Relaxed structures: MnPtSb

Films of MnPtSb with (110) faces were cut to different thicknesses. Each has the bulk's composition, and bare surfaces. The in-plane lattice was held at the bulk's, and all atoms relaxed.

The (110) surface of MnPtSb (F-43m), 4.4 Å film, spin-polarized, relaxed in LDA (SIESTA):
6
Lattice="6.1132 0 0 0 4.3227 0 0 0 15.2022" pbc="T T F"
Sb 3.014 2.161 6.287
Pt 1.443 0 6.722
Mn 0.128 2.161 6.767
Mn 3.184 0 8.435
Pt 4.5 2.161 8.48
Sb 6.071 0 8.915

The (110) surface of MnPtSb (F-43m), 6.6 Å film, spin-polarized, relaxed in LDA (SIESTA):
9
Lattice="6.1132 0 0 0 4.3227 0 0 0 17.4044" pbc="T T F"
Sb 3.119 2.161 6.331
Pt 1.521 0 6.714
Mn 0.11 2.161 6.744
Mn 3.016 0 8.702
Sb 5.953 0 8.702
Pt 4.457 2.161 8.702
Pt 1.521 0 10.691
Mn 0.11 2.161 10.661
Sb 3.119 2.161 11.074

The (110) surface of MnPtSb (F-43m), 8.8 Å film, spin-polarized, relaxed in LDA (SIESTA):
12
Lattice="6.1132 0 0 0 4.3227 0 0 0 19.6066" pbc="T T F"
Sb 3.138 2.161 6.336
Pt 1.57 0 6.762
Mn 0.142 2.161 6.777
Sb 5.999 0 8.749
Pt 4.478 2.161 8.703
Mn 3.013 0 8.757
Pt 1.421 0 10.904
Sb 2.943 2.161 10.858
Mn 6.07 2.161 10.85
Mn 3.199 0 12.83
Pt 4.626 2.161 12.845
Sb 0.081 0 13.271

The (110) surface of MnPtSb (F-43m), 11.0 Å film, spin-polarized, relaxed in LDA (SIESTA):
15
Lattice="6.1132 0 0 0 4.3227 0 0 0 21.8088" pbc="T T F"
Sb 3.172 2.161 6.367
Pt 1.589 0 6.768
Mn 0.157 2.161 6.79
Sb 6.017 0 8.745
Pt 4.508 2.161 8.749
Mn 3.029 0 8.777
Pt 1.423 0 10.904
Sb 2.971 2.161 10.904
Mn 6.038 2.161 10.904
Mn 3.029 0 13.031
Sb 6.017 0 13.064
Pt 4.508 2.161 13.06
Pt 1.589 0 15.041
Mn 0.157 2.161 15.019
Sb 3.172 2.161 15.442
